Ba2AgTl4Al3 (P-4m2)

This crystal was derived from Ba2AgIn4Al3 (P-4m2) by replacing In by Tl.

How was it computed?
r2SCAN: meta-GGA DFT (our DFT code), gave the structure
PBEsol: plane-wave DFT (our DFT code), relaxed for itself
PET-OMat-S: machine-learned potential, relaxed for itself
HSEsol: hybrid DFT (our DFT code), relaxed for itself

Computing times, on virtual CPUs of a shared AMD EPYC server
Method | k-points | One run
r2SCAN (our DFT code) | 6×6×3 | 64 s on 1 CPU
r2SCAN (VASP) | 6×6×3 | not given
PBEsol (our DFT code) | 6×6×3 | 33 s on 1 CPU
r2SCAN+rVV10 (VASP) | 6×6×3 | not given
HSE06 (our DFT code) | 6×6×3 | 81 s on 4 CPUs
HSEsol (our DFT code) | 6×6×3 | 68 s on 4 CPUs
PET-OMat-S | n/a | under 1 s on 1 CPU
One run is the wall time to compute the 10-atom cell from scratch, at fixed geometry with those k-points, plus any analysis of its bands, orbitals and charges, which differs between methods.

HSEsol tends to make a metal's bands too wide and its moments too large, so a GGA is often nearer to measurement. HSEsol is HSE06's screened hybrid on PBEsol in place of PBE. The density of states is a broadened average over interpolated bands, and can be 20% or more from the value at the Fermi level itself.

Where are the atoms?
The crystal is tetragonal (P-4m2). Its primitive cell in extended XYZ format, in Å:
10
Lattice="4.8892 0 0 0 4.8892 0 0 0 11.5251" pbc="T T T"
Al 2.445 2.445 0
Al 0 2.445 7.275
Al 2.445 0 4.25
Ag 0 0 0
Tl 2.445 2.445 5.763
Tl 0 0 5.763
Tl 0 2.445 10.028
Tl 2.445 0 1.498
Ba 0 2.445 2.878
Ba 2.445 0 8.647

What does the calculation predict?
Formation energy (eV/atom): r2SCAN gives −0.241, PBEsol gives −0.218, PET-OMat-S gives −0.182
Volume per atom (Å³): r2SCAN gives 27.55, PBEsol gives 26.60, PET-OMat-S gives 28.57, HSEsol gives 26.51
Bulk modulus (GPa): PET-OMat-S gives 36
Density of states at E_F (states/eV per atom): r2SCAN gives 0.40, PBEsol gives 0.40, HSEsol gives 0.34
Highest phonon at Γ (cm⁻¹): PET-OMat-S gives 226, HSEsol gives 261

It has no band gap in r2SCAN. It has none in HSE06 or HSEsol either.

What is known of its stability?
At 0 K, PBEsol finds a vibration that is very soft or unstable.